Computed properties of TiV3S5Te3 (P3m1)

This crystal was built from ZrMo3S5Te3 (P3m1; itself made from MoS2 by substitution) by replacing Mo by V, then replacing Zr by Ti.

Method
Structure relaxed by r2SCAN+D3(BJ) in the program VASP. Relaxed separately: rev-vdW-DF2 (VASP).

Computing times, on virtual CPUs of a shared Intel Xeon server
Method | k-points | One run
r2SCAN+D3(BJ) (VASP) | 12×12×2 | not given
r2SCAN+D3(BJ) (GPAW) | 12×12×2 | 23 min on 8 CPUs
rev-vdW-DF2 (VASP) | 12×12×2 | not given
HSE06+D3(BJ) (VASP) | 7×7×1 | not given
PBEsol+DMFT (w2dynamics) | 12×12×2 | not given
One run is the wall time to compute the 12-atom cell from scratch, at fixed geometry with those k-points, plus any analysis of its bands, orbitals and charges, which differs between methods. DMFT's k-points and times are for primitive cells, which can have fewer atoms, and one run covers its bands and all the iterations of its loop.

r2SCAN+D3(BJ) tends to overstate a metal's moments. The formation energy's elemental references include the S8 molecule. The density of states is a broadened average over interpolated bands, and can be 20% or more from the value at the Fermi level itself. The spins were started parallel, and another order may lie lower.

Structure
The crystal is trigonal (P3m1). Its primitive cell in POSCAR format:
TiV3S5Te3
1.0
3.364 0 0
-1.682 2.9133 0
0 0 25.3773
S Ti V Te
5 1 3 3
Direct
0.6667 0.3333 0.3078
0.3333 0.6667 0.1899
0.3333 0.6667 0.0771
0.6667 0.3333 0.8163
0.3333 0.6667 0.5614
0.3333 0.6667 0.8705
0.6667 0.3333 0.1336
0.3333 0.6667 0.3595
0.6667 0.3333 0.6137
0.6667 0.3333 0.4337
0.3333 0.6667 0.6876
0.6667 0.3333 0.9489

Properties
Method | Formation energy (eV/atom) | Spin moment per atom (μB) | Volume per atom (Å³) | Density of states within 0.4 eV of E_F (states/eV per atom)
r2SCAN+D3(BJ) | −0.880 | 0.25 | 20.73 | 0.46
rev-vdW-DF2 | −0.812 | 0.18 | 20.36 | 0.71

It has no band gap in r2SCAN+D3(BJ), and the states at the Fermi level are mainly V d and Ti d. Dynamical mean-field theory (PBEsol+DMFT in w2dynamics; U = 3.7 eV and J = 0.57 eV on Ti d; U = 4.9 eV and J = 0.64 eV on V d; a static U of 3 eV on S p and 2 eV on Te p) describes the paramagnet at 600 K. Such results depend on U and J, and some true Mott insulators stay metals. The paramagnet is a metal whose quasiparticles are damped, so its mass enhancement is rough. It has a mass enhancement of 1.6 and no large unscreened d moment.